Crystal record: Cd2VPO7 (P21)

The starting structure is Materials Project mp-1216433.

VASP relaxed the atoms and the lattice in PBE+U, with PBE PAW potentials (O, P, V_pv, Cd), a 520 eV cutoff, Gaussian smearing of 0.05 eV, U = 3.25 eV on V d and 5×2×4 k-points along the computed cell's own vectors. r2SCAN was run once at that geometry, with no U, from the same starting spins. The spins are collinear and spin–orbit coupling is left out, so no moment has an orbital part. An atom's moment is the part within a sphere round it, so the atoms' moments needn't add up to the cell's.

Computing times, on virtual CPUs of a shared Intel Xeon server
Method | k-points | Work | Runs | Total CPU time
PBE+U (VASP) | 5×2×4 | 1 cell of 22 atoms, relaxed | 3 | 92 min
r2SCAN (VASP) | 5×2×4 | 1 cell of 22 atoms, fixed geometry | 1 | 88 min
A total includes any relaxation, mostly from another method's geometry, and further runs for band edges, spin states, other properties or references, whose cells and meshes can differ.

The PBE+U formation energy is against the pure elements, each relaxed by the same method but with no U on V. It includes the fitted corrections of Wang et al. (2021) that the Materials Project uses: −0.687 eV for each O and −1.700 eV for each V. In a test on known compounds, such values lay typically 0.05 eV per atom from measured enthalpies, and over 0.18 in one case of ten. It doesn't show whether the crystal is stable against other compounds.

The crystal is monoclinic, P21 (No. 4), with a = 4.844 Å, b = 11.004 Å, c = 5.762 Å, β = 97.4°. These and the sites are of the conventional cell, and the computed one has 22 atoms.

Element | Site | Position | Spin moment in PBE+U (μB) | Spin moment in r2SCAN (μB)
O | 2a | 0.1071, 0.6812, 0.2132 | 0.00 | 0.00
O | 2a | 0.8696, 0.3219, 0.2716 | 0.00 | 0.00
O | 2a | 0.7934, 0.0460, 0.3753 | 0.00 | 0.00
O | 2a | 0.2125, 0.9530, 0.1002 | 0.00 | 0.00
O | 2a | 0.5153, 0.4892, 0.2379 | 0.00 | 0.00
O | 2a | 0.3809, 0.2060, 0.4924 | 0.00 | 0.00
O | 2a | 0.5847, 0.8018, 0.0100 | 0.00 | 0.00
P | 2a | 0.6517, 0.3872, 0.0950 | 0.00 | 0.00
V | 2a | 0.6393, 0.1072, 0.6028 | 0.00 | 0.00
Cd | 2a | 0.1000, 0.3509, 0.6622 | 0.00 | 0.00
Cd | 2a | 0.1187, 0.1555, 0.1528 | 0.00 | 0.00

Net spin moment of the 22-atom cell: PBE+U gives 0.00 μB, r2SCAN gives 0.01 μB
Formation energy: PBE+U gives −2.228 eV/atom
Volume: PBE+U gives 13.85 Å³ per atom

In PBE+U the state given has no atom with a moment of 0.1 μB or more, and a gap at the computed k-points. Its spins started with sizes of 3 μB on V. The crystal was first relaxed from a start with parallel spins, and one other pattern of signs was then tried at that geometry. That ended with much the same moments as the first. An order that wasn't tried may lie lower. The relaxation kept the symmetry of the atoms and their starting spins. Any distortions of under 0.02 Å were then averaged out.